Orthorhombic Mn2Cu3In from first principles

The starting structure is that of MnCu4In (Cmc21), with the Cu on one of its sites replaced by Mn.

Method
VASP relaxed the atoms and the lattice in PBE, with PBE PAW potentials (Mn_pv, Cu, In_d), a 520 eV cutoff, Gaussian smearing of 0.1 eV and 6×6×3 k-points along the computed cell's own vectors. The spins are collinear and spin–orbit coupling is left out, so no moment has an orbital part. An atom's moment is the part within a sphere round it, so the atoms' moments needn't add up to the cell's. In a test, such moments on V to Ni lay typically 0.2 to 0.4 μB from measured ordered moments. In a test, a search of spin orders like the one below ended with antiparallel spins for three in four known antiferromagnets, and with parallel ones for seven in eight ferromagnets.

Computing times, on virtual CPUs of a shared server
Method | k-points | Work | Runs | Total CPU time
PBE (VASP) | 6×6×3 | 1 cell of 12 atoms, relaxed | 12 | 4.5 h
A total includes any relaxation, mostly from another method's geometry, and further runs for band edges, spin states, other properties or references, whose cells and meshes can differ.

The PBE formation energy is against the pure elements, each relaxed by the same method, and has no fitted corrections. In a test on known compounds, such values lay typically 0.05 eV per atom from measured enthalpies, and over 0.18 in one case of ten.

Results
Net spin moment of the 12-atom cell: PBE gives 0.38 μB
Formation energy: PBE gives 0.173 eV/atom
Volume: PBE gives 14.69 Å³ per atom

In PBE the state given has antiparallel spins that don't cancel, and no gap or one of under 0.1 eV. Its spins started with sizes of 4 μB on Mn. The crystal was first relaxed from a start with parallel spins, and two other patterns of signs were then tried at that geometry. The lower lay 70 meV per atom of Mn below the first state, so it was relaxed in its turn and is the one given. The first had parallel spins, with a net moment of 15.99 μB for this cell. An order that wasn't tried may lie lower. The relaxation kept the symmetry of the atoms and their starting spins. Any distortions of under 0.02 Å were then averaged out.

As the formation energy is positive, the crystal is unstable against its elements in this method.

Structure
The crystal is orthorhombic (Cmc21). Its 12-atom cell in POSCAR format:
Mn2Cu3In
1.0
2.4694 -4.4884 0
2.4694 4.4884 0
0 0 7.9527
Mn Cu In
4 6 2
Direct
0.3266 0.6734 0.5644
0.6734 0.3266 0.0644
0.827 0.173 0.7454
0.173 0.827 0.2454
0.8283 0.6637 0.753
0.3363 0.1717 0.753
0.1717 0.3363 0.253
0.6637 0.8283 0.253
0.0051 0.9949 0.5007
0.9949 0.0051 0.0007
0.3368 0.6632 0.9374
0.6632 0.3368 0.4374

Spin moments in μB, in the same order of atoms:
PBE: 3.78 3.78 −3.50 −3.50 −0.03 −0.03 −0.03 −0.03 −0.04 −0.04 0.00 0.00